Zr5Ta3Rh (Imm2)

This crystal was derived from Nb8Rh (I4/mmm) by replacing Nb by Zr, then replacing 37.5% of the Zr by Ta in an ordered pattern.

How was it computed?
We optimised the atoms and lattice with plane-wave r2SCAN, keeping the symmetry. For comparison we relaxed it with the hybrid HSE06, PBEsol and the machine-learned potential PET-OMat-S.

Computing times, on virtual CPUs of a shared AMD EPYC server
Method | k-points | One run
r2SCAN | 10×10×10 | 3.1 min on 2 CPUs
PBEsol | 10×10×10 | 3.3 min on 1 CPU
HSE06 | 10×10×10 | 2.4 min on 16 CPUs
PET-OMat-S | n/a | under 1 s on 1 CPU
One run is the wall time to compute the 9-atom cell from scratch, at fixed geometry with those k-points, plus any analysis of its bands, orbitals and charges, which differs between methods.

HSE06 tends to make a metal's bands too wide and its moments too large, so a GGA is often nearer to measurement. The density of states is a broadened average over interpolated bands, and can be 20% or more from the value at the Fermi level itself.

Where are the atoms?
The crystal is orthorhombic (Imm2). Its primitive cell in fractional coordinates:
a, b, c = 3.337, 7.517, 7.517 Å; α, β, γ = 94.2°, 102.82°, 77.18°
Ta 0.6509 0.0032 0.3049
Ta 0.6509 0.6951 0.9968
Ta 0.6761 0.3239 0.6761
Zr 0.3328 0.0011 0.6668
Zr 0.3328 0.3332 0.9989
Zr 0.3233 0.6767 0.3233
Zr 0.0142 0.6497 0.6781
Zr 0.0142 0.3219 0.3503
Rh 0.0048 0.9952 0.0048

What does the calculation predict?
Method | Formation energy (eV/atom) | Volume per atom (Å³) | Bulk modulus (GPa) | Density of states within 0.4 eV of E_F (states/eV per atom)
r2SCAN | −0.018 | 19.91 | n/a | 1.23
HSE06 | −0.016 | 19.92 | n/a | 1.03
PBEsol | −0.045 | 19.25 | n/a | 1.25
PET-OMat-S | −0.033 | 20.08 | 115 | n/a

It has no band gap in r2SCAN, and the states at the Fermi level are mainly Zr d and Ta d. It has none in HSE06 either.

What is known of its stability?
At 0 K, PET-OMat-S finds no imaginary vibration in a supercell of 36 atoms. Its r2SCAN energy of mixing from Zr8Rh and Ta8Rh in the I4/mmm structure is +111 meV/atom.